Relaxed structures: Hg7O3Cl2

Biaxial strain was applied to Hg7O3Cl2 in the (001) plane. Positive strain is tensile. The atoms and the rest of the lattice relaxed, so that the only stress is the imposed one.

Hg7O3Cl2 (Pbcm), relaxed in HSE06 (our DFT code):
{"group": "Pbcm", "cell": {"a": 6.549, "b": 11.787, "c": 14.731}, "sites": [["Cl", "4c", 0.0719, 0.25, 0], ["Cl", "4d", 0.3166, 0.0558, 0.25], ["Hg", "4a", 0, 0, 0], ["Hg", "4d", 0.1355, 0.0372, 0.75], ["Hg", "4d", 0.1407, 0.2444, 0.25], ["Hg", "8e", 0.3293, 0.7063, 0.1294], ["Hg", "8e", 0.461, 0.1187, 0.5801], ["O", "4d", 0.1605, 0.6388, 0.25], ["O", "8e", 0.2782, 0.5267, 0.0561]]}

Hg7O3Cl2 (Pbcm), relaxed in PBEsol (our DFT code):
{"group": "Pbcm", "cell": {"a": 6.468, "b": 11.797, "c": 13.907}, "sites": [["Cl", "4c", 0.0719, 0.25, 0], ["Cl", "4d", 0.3331, 0.0489, 0.25], ["Hg", "4a", 0, 0, 0], ["Hg", "4d", 0.1369, 0.0439, 0.75], ["Hg", "4d", 0.169, 0.2392, 0.25], ["Hg", "8e", 0.3194, 0.7085, 0.1311], ["Hg", "8e", 0.468, 0.1181, 0.5808], ["O", "4d", 0.1374, 0.6327, 0.25], ["O", "8e", 0.2865, 0.5285, 0.0523]]}

Hg7O3Cl2 (Pbcm), relaxed in r2SCAN (our DFT code):
{"group": "Pbcm", "cell": {"a": 6.507, "b": 11.892, "c": 14.104}, "sites": [["Cl", "4c", 0.0754, 0.25, 0], ["Cl", "4d", 0.3302, 0.0533, 0.25], ["Hg", "4a", 0, 0, 0], ["Hg", "4d", 0.136, 0.0414, 0.75], ["Hg", "4d", 0.1526, 0.2426, 0.25], ["Hg", "8e", 0.3238, 0.7091, 0.1305], ["Hg", "8e", 0.4697, 0.1163, 0.5807], ["O", "4d", 0.1453, 0.6339, 0.25], ["O", "8e", 0.2842, 0.5285, 0.054]]}

Hg7O3Cl2 (Pbcm), relaxed in r2SCAN+D4 (our DFT code):
{"group": "Pbcm", "cell": {"a": 6.486, "b": 11.894, "c": 13.86}, "sites": [["Cl", "4c", 0.0768, 0.25, 0], ["Cl", "4d", 0.3338, 0.0525, 0.25], ["Hg", "4a", 0, 0, 0], ["Hg", "4d", 0.133, 0.0423, 0.75], ["Hg", "4d", 0.1566, 0.2422, 0.25], ["Hg", "8e", 0.3217, 0.7093, 0.1304], ["Hg", "8e", 0.4713, 0.116, 0.5818], ["O", "4d", 0.1395, 0.6327, 0.25], ["O", "8e", 0.2852, 0.5286, 0.0539]]}

Hg7O3Cl2 (Pbcm), relaxed in LDA (CP2K) (doubtful: it relaxed to a cell whose proportions differ from the given one's by over 8%):
{"group": "Pbcm", "cell": {"a": 6.423, "b": 11.83, "c": 13.242}, "sites": [["Cl", "4c", 0.0709, 0.25, 0], ["Cl", "4d", 0.342, 0.0503, 0.25], ["Hg", "4a", 0, 0, 0], ["Hg", "4d", 0.1254, 0.044, 0.75], ["Hg", "4d", 0.169, 0.2403, 0.25], ["Hg", "8e", 0.3192, 0.7075, 0.1286], ["Hg", "8e", 0.4708, 0.1152, 0.5864], ["O", "4d", 0.1257, 0.6319, 0.25], ["O", "8e", 0.2906, 0.5309, 0.0504]]}

Hg7O3Cl2 (Pbcm), -2% biaxial strain in the (001) plane, relaxed in HSE06 (our DFT code):
{"group": "Pbcm", "cell": {"a": 6.427, "b": 11.547, "c": 15.238}, "sites": [["Cl", "4c", 0.0871, 0.25, 0], ["Cl", "4d", 0.325, 0.0412, 0.25], ["Hg", "4a", 0, 0, 0], ["Hg", "4d", 0.1454, 0.043, 0.75], ["Hg", "4d", 0.1676, 0.2356, 0.25], ["Hg", "8e", 0.3181, 0.7081, 0.1331], ["Hg", "8e", 0.4692, 0.1183, 0.5779], ["O", "4d", 0.1548, 0.6364, 0.25], ["O", "8e", 0.2815, 0.5289, 0.0548]]}

Hg7O3Cl2 (Pbcm), -2% biaxial strain in the (001) plane, relaxed in PBEsol (our DFT code):
{"group": "Pbcm", "cell": {"a": 6.339, "b": 11.561, "c": 14.459}, "sites": [["Cl", "4c", 0.0841, 0.25, 0], ["Cl", "4d", 0.3415, 0.035, 0.25], ["Hg", "4a", 0, 0, 0], ["Hg", "4d", 0.1468, 0.0495, 0.75], ["Hg", "4d", 0.197, 0.2311, 0.25], ["Hg", "8e", 0.3073, 0.7095, 0.1353], ["Hg", "8e", 0.4751, 0.1194, 0.5778], ["O", "4d", 0.1301, 0.6299, 0.25], ["O", "8e", 0.2896, 0.5299, 0.0522]]}

Hg7O3Cl2 (Pbcm), -2% biaxial strain in the (001) plane, relaxed in r2SCAN (our DFT code):
{"group": "Pbcm", "cell": {"a": 6.377, "b": 11.655, "c": 14.641}, "sites": [["Cl", "4c", 0.0872, 0.25, 0], ["Cl", "4d", 0.3375, 0.0396, 0.25], ["Hg", "4a", 0, 0, 0], ["Hg", "4d", 0.1448, 0.0466, 0.75], ["Hg", "4d", 0.1802, 0.2347, 0.25], ["Hg", "8e", 0.3115, 0.7099, 0.1343], ["Hg", "8e", 0.477, 0.1174, 0.5785], ["O", "4d", 0.1388, 0.6314, 0.25], ["O", "8e", 0.2868, 0.5296, 0.054]]}

Hg7O3Cl2 (Pbcm), -2% biaxial strain in the (001) plane, relaxed in LDA (CP2K) (doubtful: it relaxed to a cell whose proportions differ from the given one's by over 8%):
{"group": "Pbcm", "cell": {"a": 6.292, "b": 11.589, "c": 13.801}, "sites": [["Cl", "4c", 0.081, 0.25, 0], ["Cl", "4d", 0.3515, 0.0365, 0.25], ["Hg", "4a", 0, 0, 0], ["Hg", "4d", 0.1343, 0.05, 0.75], ["Hg", "4d", 0.2016, 0.2325, 0.25], ["Hg", "8e", 0.304, 0.7086, 0.1337], ["Hg", "8e", 0.4765, 0.1176, 0.5821], ["O", "4d", 0.1153, 0.6287, 0.25], ["O", "8e", 0.2931, 0.5317, 0.0513]]}

Hg7O3Cl2 (Pbcm), -1% biaxial strain in the (001) plane, relaxed in HSE06 (our DFT code):
{"group": "Pbcm", "cell": {"a": 6.493, "b": 11.665, "c": 14.973}, "sites": [["Cl", "4c", 0.079, 0.25, 0], ["Cl", "4d", 0.3206, 0.0486, 0.25], ["Hg", "4a", 0, 0, 0], ["Hg", "4d", 0.1404, 0.04, 0.75], ["Hg", "4d", 0.1536, 0.2401, 0.25], ["Hg", "8e", 0.324, 0.707, 0.131], ["Hg", "8e", 0.4641, 0.1186, 0.5793], ["O", "4d", 0.1578, 0.6376, 0.25], ["O", "8e", 0.2791, 0.5276, 0.0561]]}

Hg7O3Cl2 (Pbcm), -1% biaxial strain in the (001) plane, relaxed in PBEsol (our DFT code):
{"group": "Pbcm", "cell": {"a": 6.404, "b": 11.679, "c": 14.175}, "sites": [["Cl", "4c", 0.0779, 0.25, 0], ["Cl", "4d", 0.3373, 0.0417, 0.25], ["Hg", "4a", 0, 0, 0], ["Hg", "4d", 0.1417, 0.047, 0.75], ["Hg", "4d", 0.1831, 0.2349, 0.25], ["Hg", "8e", 0.3133, 0.7089, 0.1332], ["Hg", "8e", 0.4715, 0.1188, 0.5793], ["O", "4d", 0.1337, 0.631, 0.25], ["O", "8e", 0.288, 0.5291, 0.0522]]}

Hg7O3Cl2 (Pbcm), -1% biaxial strain in the (001) plane, relaxed in r2SCAN (our DFT code):
{"group": "Pbcm", "cell": {"a": 6.442, "b": 11.774, "c": 14.357}, "sites": [["Cl", "4c", 0.081, 0.25, 0], ["Cl", "4d", 0.3339, 0.0464, 0.25], ["Hg", "4a", 0, 0, 0], ["Hg", "4d", 0.1401, 0.0443, 0.75], ["Hg", "4d", 0.166, 0.2384, 0.25], ["Hg", "8e", 0.318, 0.7093, 0.1322], ["Hg", "8e", 0.4731, 0.1168, 0.5796], ["O", "4d", 0.1423, 0.6324, 0.25], ["O", "8e", 0.2855, 0.5291, 0.0541]]}

Hg7O3Cl2 (Pbcm), -1% biaxial strain in the (001) plane, relaxed in LDA (CP2K) (doubtful: it relaxed to a cell whose proportions differ from the given one's by over 8%):
{"group": "Pbcm", "cell": {"a": 6.356, "b": 11.708, "c": 13.513}, "sites": [["Cl", "4c", 0.0756, 0.25, 0], ["Cl", "4d", 0.3469, 0.0434, 0.25], ["Hg", "4a", 0, 0, 0], ["Hg", "4d", 0.1292, 0.047, 0.75], ["Hg", "4d", 0.1853, 0.2364, 0.25], ["Hg", "8e", 0.3115, 0.7079, 0.131], ["Hg", "8e", 0.4733, 0.1164, 0.5844], ["O", "4d", 0.1204, 0.6303, 0.25], ["O", "8e", 0.2915, 0.5311, 0.0511]]}

Hg7O3Cl2 (Pbcm), +1% biaxial strain in the (001) plane, relaxed in HSE06 (our DFT code):
{"group": "Pbcm", "cell": {"a": 6.624, "b": 11.901, "c": 14.5}, "sites": [["Cl", "4c", 0.0643, 0.25, 0], ["Cl", "4d", 0.3117, 0.0636, 0.25], ["Hg", "4a", 0, 0, 0], ["Hg", "4d", 0.1275, 0.2494, 0.25], ["Hg", "4d", 0.1306, 0.0338, 0.75], ["Hg", "8e", 0.3347, 0.706, 0.1279], ["Hg", "8e", 0.4562, 0.1191, 0.5809], ["O", "4d", 0.1632, 0.6407, 0.25], ["O", "8e", 0.2762, 0.5257, 0.0567]]}

Hg7O3Cl2 (Pbcm), +1% biaxial strain in the (001) plane, relaxed in PBEsol (our DFT code):
{"group": "Pbcm", "cell": {"a": 6.533, "b": 11.915, "c": 13.666}, "sites": [["Cl", "4c", 0.0664, 0.25, 0], ["Cl", "4d", 0.3289, 0.0565, 0.25], ["Hg", "4a", 0, 0, 0], ["Hg", "4d", 0.1324, 0.0405, 0.75], ["Hg", "4d", 0.1555, 0.2438, 0.25], ["Hg", "8e", 0.3252, 0.7084, 0.1292], ["Hg", "8e", 0.4647, 0.1176, 0.5818], ["O", "4d", 0.1408, 0.6346, 0.25], ["O", "8e", 0.285, 0.528, 0.0523]]}

Hg7O3Cl2 (Pbcm), +1% biaxial strain in the (001) plane, relaxed in r2SCAN (our DFT code):
{"group": "Pbcm", "cell": {"a": 6.573, "b": 12.012, "c": 13.868}, "sites": [["Cl", "4c", 0.0704, 0.25, 0], ["Cl", "4d", 0.3269, 0.0608, 0.25], ["Hg", "4a", 0, 0, 0], ["Hg", "4d", 0.1316, 0.038, 0.75], ["Hg", "4d", 0.1398, 0.2473, 0.25], ["Hg", "8e", 0.3292, 0.7091, 0.129], ["Hg", "8e", 0.4664, 0.1159, 0.5817], ["O", "4d", 0.1477, 0.6358, 0.25], ["O", "8e", 0.2829, 0.528, 0.0539]]}

Hg7O3Cl2 (Pbcm), +1% biaxial strain in the (001) plane, relaxed in LDA (CP2K) (doubtful: it relaxed to a cell whose proportions differ from the given one's by over 8%):
{"group": "Pbcm", "cell": {"a": 6.485, "b": 11.944, "c": 13.016}, "sites": [["Cl", "4c", 0.0665, 0.25, 0], ["Cl", "4d", 0.3382, 0.0575, 0.25], ["Hg", "4a", 0, 0, 0], ["Hg", "4d", 0.1216, 0.0404, 0.75], ["Hg", "4d", 0.1551, 0.2448, 0.25], ["Hg", "8e", 0.3256, 0.7073, 0.1264], ["Hg", "8e", 0.4681, 0.1144, 0.5879], ["O", "4d", 0.1297, 0.6342, 0.25], ["O", "8e", 0.2891, 0.5305, 0.0505]]}

Hg7O3Cl2 (Pbcm), +2% biaxial strain in the (001) plane, relaxed in HSE06 (our DFT code):
{"group": "Pbcm", "cell": {"a": 6.69, "b": 12.019, "c": 14.298}, "sites": [["Cl", "4c", 0.0582, 0.25, 0], ["Cl", "4d", 0.307, 0.071, 0.25], ["Hg", "4a", 0, 0, 0], ["Hg", "4d", 0.1173, 0.2457, 0.75], ["Hg", "4d", 0.1269, 0.0303, 0.75], ["Hg", "8e", 0.3385, 0.7068, 0.1272], ["Hg", "8e", 0.4526, 0.1191, 0.5809], ["O", "4d", 0.165, 0.6427, 0.25], ["O", "8e", 0.2749, 0.5249, 0.0567]]}

Hg7O3Cl2 (Pbcm), +2% biaxial strain in the (001) plane, relaxed in PBEsol (our DFT code):
{"group": "Pbcm", "cell": {"a": 6.598, "b": 12.033, "c": 13.45}, "sites": [["Cl", "4c", 0.0612, 0.25, 0], ["Cl", "4d", 0.3251, 0.0644, 0.25], ["Hg", "4a", 0, 0, 0], ["Hg", "4d", 0.1285, 0.0368, 0.75], ["Hg", "4d", 0.1434, 0.2487, 0.25], ["Hg", "8e", 0.3302, 0.7087, 0.1277], ["Hg", "8e", 0.4616, 0.1172, 0.5823], ["O", "4d", 0.1436, 0.637, 0.25], ["O", "8e", 0.2837, 0.5276, 0.0523]]}

Hg7O3Cl2 (Pbcm), +2% biaxial strain in the (001) plane, relaxed in r2SCAN (our DFT code):
{"group": "Pbcm", "cell": {"a": 6.638, "b": 12.131, "c": 13.663}, "sites": [["Cl", "4c", 0.0654, 0.25, 0], ["Cl", "4d", 0.323, 0.0676, 0.25], ["Hg", "4a", 0, 0, 0], ["Hg", "4d", 0.1288, 0.0347, 0.75], ["Hg", "4d", 0.1291, 0.2481, 0.75], ["Hg", "8e", 0.3334, 0.7099, 0.128], ["Hg", "8e", 0.4633, 0.1156, 0.5818], ["O", "4d", 0.1498, 0.6379, 0.25], ["O", "8e", 0.2818, 0.5275, 0.0537]]}

Hg7O3Cl2 (Pbcm), +2% biaxial strain in the (001) plane, relaxed in r2SCAN+D4 (our DFT code):
{"group": "Pbcm", "cell": {"a": 6.614, "b": 12.132, "c": 13.428}, "sites": [["Cl", "4c", 0.0672, 0.25, 0], ["Cl", "4d", 0.3265, 0.0659, 0.25], ["Hg", "4a", 0, 0, 0], ["Hg", "4d", 0.1266, 0.0359, 0.75], ["Hg", "4d", 0.1324, 0.2491, 0.75], ["Hg", "8e", 0.3319, 0.7098, 0.1278], ["Hg", "8e", 0.4655, 0.1149, 0.5831], ["O", "4d", 0.1447, 0.6365, 0.25], ["O", "8e", 0.2831, 0.5278, 0.0533]]}

Hg7O3Cl2 (Pbcm), +2% biaxial strain in the (001) plane, relaxed in LDA (CP2K) (doubtful: it relaxed to a cell whose proportions differ from the given one's by over 8%):
{"group": "Pbcm", "cell": {"a": 6.549, "b": 12.062, "c": 12.797}, "sites": [["Cl", "4c", 0.0629, 0.25, 0], ["Cl", "4d", 0.3351, 0.0651, 0.25], ["Hg", "4a", 0, 0, 0], ["Hg", "4d", 0.1189, 0.0367, 0.75], ["Hg", "4d", 0.1428, 0.2495, 0.25], ["Hg", "8e", 0.3309, 0.7073, 0.1244], ["Hg", "8e", 0.4662, 0.1136, 0.5888], ["O", "4d", 0.1331, 0.6366, 0.25], ["O", "8e", 0.2879, 0.5303, 0.0503]]}

Hg7O3Cl2 (Pbcm), +2% biaxial strain in the (001) plane, other dimensions held, relaxed in HSE06 (our DFT code):
{"group": "Pbcm", "cell": {"a": 6.69, "b": 12.019, "c": 14.74}, "sites": [["Cl", "4c", 0.053, 0.25, 0], ["Cl", "4d", 0.3013, 0.072, 0.25], ["Hg", "4a", 0, 0, 0], ["Hg", "4d", 0.0969, 0.2457, 0.75], ["Hg", "4d", 0.1247, 0.0306, 0.75], ["Hg", "8e", 0.3498, 0.6977, 0.1258], ["Hg", "8e", 0.4398, 0.1267, 0.5846], ["O", "4d", 0.1756, 0.6415, 0.25], ["O", "8e", 0.2676, 0.5202, 0.0634]]}

Hg7O3Cl2 (Pbcm), +2% biaxial strain in the (001) plane, other dimensions held, relaxed in PBEsol (our DFT code):
{"group": "Pbcm", "cell": {"a": 6.598, "b": 12.033, "c": 13.906}, "sites": [["Cl", "4c", 0.059, 0.25, 0], ["Cl", "4d", 0.3179, 0.0665, 0.25], ["Hg", "4a", 0, 0, 0], ["Hg", "4d", 0.1312, 0.035, 0.75], ["Hg", "4d", 0.1366, 0.2497, 0.75], ["Hg", "8e", 0.3337, 0.7078, 0.1279], ["Hg", "8e", 0.4583, 0.1186, 0.5802], ["O", "4d", 0.1537, 0.6388, 0.25], ["O", "8e", 0.282, 0.527, 0.0534]]}

Hg7O3Cl2 (Pbcm), +2% biaxial strain in the (001) plane, other dimensions held, relaxed in r2SCAN (our DFT code):
{"group": "Pbcm", "cell": {"a": 6.638, "b": 12.131, "c": 14.101}, "sites": [["Cl", "4c", 0.0636, 0.25, 0], ["Cl", "4d", 0.3175, 0.0696, 0.25], ["Hg", "4a", 0, 0, 0], ["Hg", "4d", 0.1229, 0.2467, 0.75], ["Hg", "4d", 0.1312, 0.0331, 0.75], ["Hg", "8e", 0.3365, 0.709, 0.1282], ["Hg", "8e", 0.4604, 0.1168, 0.5802], ["O", "4d", 0.1584, 0.6394, 0.25], ["O", "8e", 0.2803, 0.527, 0.0547]]}

Hg7O3Cl2 (Pbcm), +2% biaxial strain in the (001) plane, other dimensions held, relaxed in LDA (CP2K) (doubtful: it relaxed to a cell whose proportions differ from the given one's by over 8%):
{"group": "Pbcm", "cell": {"a": 6.549, "b": 12.062, "c": 13.254}, "sites": [["Cl", "4c", 0.0583, 0.25, 0], ["Cl", "4d", 0.3301, 0.0663, 0.25], ["Hg", "4a", 0, 0, 0], ["Hg", "4d", 0.1255, 0.0365, 0.75], ["Hg", "4d", 0.1358, 0.2493, 0.25], ["Hg", "8e", 0.3338, 0.7064, 0.1252], ["Hg", "8e", 0.4639, 0.1153, 0.5855], ["O", "4d", 0.1431, 0.637, 0.25], ["O", "8e", 0.2865, 0.5295, 0.0516]]}
